Computed properties of Ti2CrMo (P4/mmm)

This crystal was derived from V2CrMn (P4/mmm) by replacing Mn by Mo, then replacing V by Ti.

Structure relaxed by r2SCAN in our DFT code. Also run on that structure: the hybrid HSE06 (our DFT code) and rev-vdW-DF2+SOC (VASP). Relaxed separately: PBEsol (our DFT code).

Computing times, on virtual CPUs of a shared AMD EPYC server
Method | k-points | One run
r2SCAN (our DFT code) | 10×10×14 | 69 s on 1 CPU
r2SCAN (GPAW) | 10×10×14 | not given
PBEsol (our DFT code) | 10×10×14 | 40 s on 1 CPU
rev-vdW-DF2+SOC (VASP) | 10×10×14 | not given
rMS-RPBEl (VASP) | 10×10×14 | not given
r2SCAN+rVV10 (our DFT code) | 10×10×14 | 51 s on 1 CPU
HSE06 (our DFT code) | 8×8×11 | 36 s on 8 CPUs
One run is the wall time to compute the 4-atom cell from scratch, at fixed geometry with those k-points, plus any analysis of its bands, orbitals and charges, which differs between methods.

r2SCAN tends to overstate a metal's moments. The Fermi velocity is from interpolated bands, which at times puts it 10 to 20% too low. HSE06 tends to make a metal's bands too wide and its moments too large, so a GGA is often nearer to measurement. The density of states is a broadened average over interpolated bands, and can be 20% or more from the value at the Fermi level itself. Bulk Ti2CrMo was computed with parallel spins. At its relaxed geometry under PBEsol, the lower of two antiparallel starts ends within 15 meV per magnetic atom, so the true order is left open. That test may not hold for r2SCAN, which finds much larger moments.

The crystal is tetragonal, P4/mmm (No. 123), with a = 4.444 Å, c = 3.141 Å. Its sites are Ti 2e (0, 1/2, 1/2); Cr 1a (0, 0, 0); Mo 1c (1/2, 1/2, 0).

Formation energy (eV/atom): r2SCAN gives 0.002, PBEsol gives 0.033
Spin moment per atom (μB): r2SCAN gives 0.69, HSE06 gives 0.76, PBEsol gives 0.47, rev-vdW-DF2+SOC gives 0.52
Volume per atom (Å³): r2SCAN gives 15.50, PBEsol gives 14.63
Density of states at E_F (states/eV per atom): r2SCAN gives 0.91, HSE06 gives 0.59, PBEsol gives 1.35, rev-vdW-DF2+SOC gives 1.39
Highest phonon at Γ (cm⁻¹): PBEsol gives 261
Mean Fermi velocity (10⁵ m/s): r2SCAN gives 3.7, PBEsol gives 3.6

It has no band gap in r2SCAN, and the states at the Fermi level are mainly Ti d and Mo d. It has none in HSE06 either.

At 0 K, PBEsol finds no imaginary vibration at the zone centre.